Relaxed structures: Ba4NiAgO8

A uniaxial stress strained Ba4NiAgO8 along [100]. Positive strain is tensile. Indices refer to the conventional cell of the ordered crystal (Cmmm). On the tetragonal axes of the simpler crystal in which Ag and Ni aren't told apart, [100] is of the type <110>. The atoms and the rest of the lattice relaxed, so that the only stress is the imposed one.

Ba4NiAgO8 (Cmmm), -2% uniaxial strain along [100], spin-polarized, relaxed in r2SCAN (VASP):
{"group": "Cmmm", "cell": {"a": 5.638, "b": 13.064, "c": 5.797}, "sites": [["Ag", "2a", 0, 0, 0], ["Ba", "4i", 0, 0.3595, 0], ["Ba", "4j", 0, 0.1416, 0.5], ["Ni", "2c", 0, 0.5, 0.5], ["O", "4i", 0, 0.157, 0], ["O", "4j", 0, 0.3551, 0.5], ["O", "8o", 0.24, 0.5, 0.2642]]}

Ba4NiAgO8 (Cmmm), -2% uniaxial strain along [100], spin-polarized, relaxed in PBEsol (VASP):
{"group": "Cmmm", "cell": {"a": 5.59, "b": 12.899, "c": 5.751}, "sites": [["Ag", "2a", 0, 0, 0], ["Ba", "4i", 0, 0.3593, 0], ["Ba", "4j", 0, 0.1419, 0.5], ["Ni", "2c", 0, 0.5, 0.5], ["O", "4i", 0, 0.1586, 0], ["O", "4j", 0, 0.3539, 0.5], ["O", "8o", 0.2409, 0.5, 0.2635]]}

Ba4NiAgO8 (Cmmm), -1% uniaxial strain along [100], spin-polarized, relaxed in r2SCAN (VASP):
{"group": "Cmmm", "cell": {"a": 5.695, "b": 13.039, "c": 5.774}, "sites": [["Ag", "2a", 0, 0, 0], ["Ba", "4i", 0, 0.3596, 0], ["Ba", "4j", 0, 0.1415, 0.5], ["Ni", "2c", 0, 0.5, 0.5], ["O", "4i", 0, 0.1571, 0], ["O", "4j", 0, 0.355, 0.5], ["O", "8o", 0.2395, 0.5, 0.264]]}

Ba4NiAgO8 (Cmmm), -1% uniaxial strain along [100], spin-polarized, relaxed in PBEsol (VASP):
{"group": "Cmmm", "cell": {"a": 5.647, "b": 12.872, "c": 5.73}, "sites": [["Ag", "2a", 0, 0, 0], ["Ba", "4i", 0, 0.3594, 0], ["Ba", "4j", 0, 0.1418, 0.5], ["Ni", "2c", 0, 0.5, 0.5], ["O", "4i", 0, 0.1587, 0], ["O", "4j", 0, 0.3538, 0.5], ["O", "8o", 0.2405, 0.5, 0.2632]]}

Ba4NiAgO8 (Cmmm), +1% uniaxial strain along [100], spin-polarized, relaxed in r2SCAN (VASP):
{"group": "Cmmm", "cell": {"a": 5.81, "b": 12.99, "c": 5.731}, "sites": [["Ag", "2a", 0, 0, 0], ["Ba", "4i", 0, 0.3597, 0], ["Ba", "4j", 0, 0.1412, 0.5], ["Ni", "2c", 0, 0.5, 0.5], ["O", "4i", 0, 0.1574, 0], ["O", "4j", 0, 0.355, 0.5], ["O", "8o", 0.2382, 0.5, 0.2631]]}

Ba4NiAgO8 (Cmmm), +1% uniaxial strain along [100], spin-polarized, relaxed in PBEsol (VASP):
{"group": "Cmmm", "cell": {"a": 5.761, "b": 12.82, "c": 5.692}, "sites": [["Ag", "2a", 0, 0, 0], ["Ba", "4i", 0, 0.3596, 0], ["Ba", "4j", 0, 0.1416, 0.5], ["Ni", "2c", 0, 0.5, 0.5], ["O", "4i", 0, 0.159, 0], ["O", "4j", 0, 0.3538, 0.5], ["O", "8o", 0.2398, 0.5, 0.2626]]}

Ba4NiAgO8 (Cmmm), +2% uniaxial strain along [100], spin-polarized, relaxed in r2SCAN (VASP):
{"group": "Cmmm", "cell": {"a": 5.868, "b": 12.965, "c": 5.714}, "sites": [["Ag", "2a", 0, 0, 0], ["Ba", "4i", 0, 0.3598, 0], ["Ba", "4j", 0, 0.1411, 0.5], ["Ni", "2c", 0, 0.5, 0.5], ["O", "4i", 0, 0.1575, 0], ["O", "4j", 0, 0.355, 0.5], ["O", "8o", 0.2377, 0.5, 0.2629]]}

Ba4NiAgO8 (Cmmm), +2% uniaxial strain along [100], spin-polarized, relaxed in PBEsol (VASP):
{"group": "Cmmm", "cell": {"a": 5.818, "b": 12.795, "c": 5.674}, "sites": [["Ag", "2a", 0, 0, 0], ["Ba", "4i", 0, 0.3597, 0], ["Ba", "4j", 0, 0.1415, 0.5], ["Ni", "2c", 0, 0.5, 0.5], ["O", "4i", 0, 0.1591, 0], ["O", "4j", 0, 0.3538, 0.5], ["O", "8o", 0.2395, 0.5, 0.2624]]}

Ba4NiAgO8 (Cmmm), +2% uniaxial strain along [100], other dimensions held, spin-polarized, relaxed in r2SCAN (VASP):
{"group": "Cmmm", "cell": {"a": 5.868, "b": 13.012, "c": 5.751}, "sites": [["Ag", "2a", 0, 0, 0], ["Ba", "4i", 0, 0.3601, 0], ["Ba", "4j", 0, 0.1406, 0.5], ["Ni", "2c", 0, 0.5, 0.5], ["O", "4i", 0, 0.1573, 0], ["O", "4j", 0, 0.3555, 0.5], ["O", "8o", 0.2378, 0.5, 0.2631]]}

Ba4NiAgO8 (Cmmm), +2% uniaxial strain along [100], other dimensions held, spin-polarized, relaxed in PBEsol (VASP):
{"group": "Cmmm", "cell": {"a": 5.818, "b": 12.845, "c": 5.711}, "sites": [["Ag", "2a", 0, 0, 0], ["Ba", "4i", 0, 0.3599, 0], ["Ba", "4j", 0, 0.1411, 0.5], ["Ni", "2c", 0, 0.5, 0.5], ["O", "4i", 0, 0.1588, 0], ["O", "4j", 0, 0.3544, 0.5], ["O", "8o", 0.2397, 0.5, 0.2626]]}
